Relaxed structures: WTa2S4Se2

In WTa2S4Se2, every Ta atom was replaced by V, Nb or Re. Each began in the structure of WTa2S4Se2, and the atoms and the lattice relaxed within its symmetry.

WV2S4Se2 (P-6m2), spin-polarized, unstable to distortion according to a learned potential, relaxed in rev-vdW-DF2 (VASP):
{"group": "P-6m2", "cell": {"a": 3.214, "c": 18.758}, "sites": [["S", "2g", 0, 0, 0.2535], ["S", "2g", 0, 0, 0.41], ["Se", "2h", "1/3", "2/3", 0.0918], ["V", "2h", "1/3", "2/3", 0.3322], ["W", "1a", 0, 0, 0]]}

WNb2S4Se2 (P-6m2), unstable to distortion according to a learned potential, relaxed in rev-vdW-DF2 (VASP):
{"group": "P-6m2", "cell": {"a": 3.316, "c": 18.965}, "sites": [["Nb", "2h", "1/3", "2/3", 0.3308], ["S", "2g", 0, 0, 0.2475], ["S", "2g", 0, 0, 0.413], ["Se", "2h", "1/3", "2/3", 0.0887], ["W", "1a", 0, 0, 0]]}

WRe2S4Se2 (P-6m2), spin-polarized, unstable to distortion according to a learned potential, relaxed in rev-vdW-DF2 (VASP):
{"group": "P-6m2", "cell": {"a": 3.282, "c": 18.99}, "sites": [["Re", "2h", "1/3", "2/3", 0.328], ["S", "2g", 0, 0, 0.2504], ["S", "2g", 0, 0, 0.4055], ["Se", "2h", "1/3", "2/3", 0.0893], ["W", "1a", 0, 0, 0]]}

WV2S4Se2 (P-6m2), held on the lattice of WTa2S4Se2, spin-polarized, relaxed in r2SCAN+D3(BJ) (VASP):
{"group": "P-6m2", "cell": {"a": 3.315, "c": 19.211}, "sites": [["S", "2g", 0, 0, 0.2516], ["S", "2g", 0, 0, 0.4024], ["Se", "2h", "1/3", "2/3", 0.0864], ["V", "2h", "1/3", "2/3", 0.3271], ["W", "1a", 0, 0, 0]]}

WV2S4Se2 (P-6m2), held on the lattice of WTa2S4Se2, spin-polarized, relaxed in rev-vdW-DF2 (VASP):
{"group": "P-6m2", "cell": {"a": 3.312, "c": 19.162}, "sites": [["S", "2g", 0, 0, 0.2538], ["S", "2g", 0, 0, 0.4052], ["Se", "2h", "1/3", "2/3", 0.088], ["V", "2h", "1/3", "2/3", 0.3299], ["W", "1a", 0, 0, 0]]}
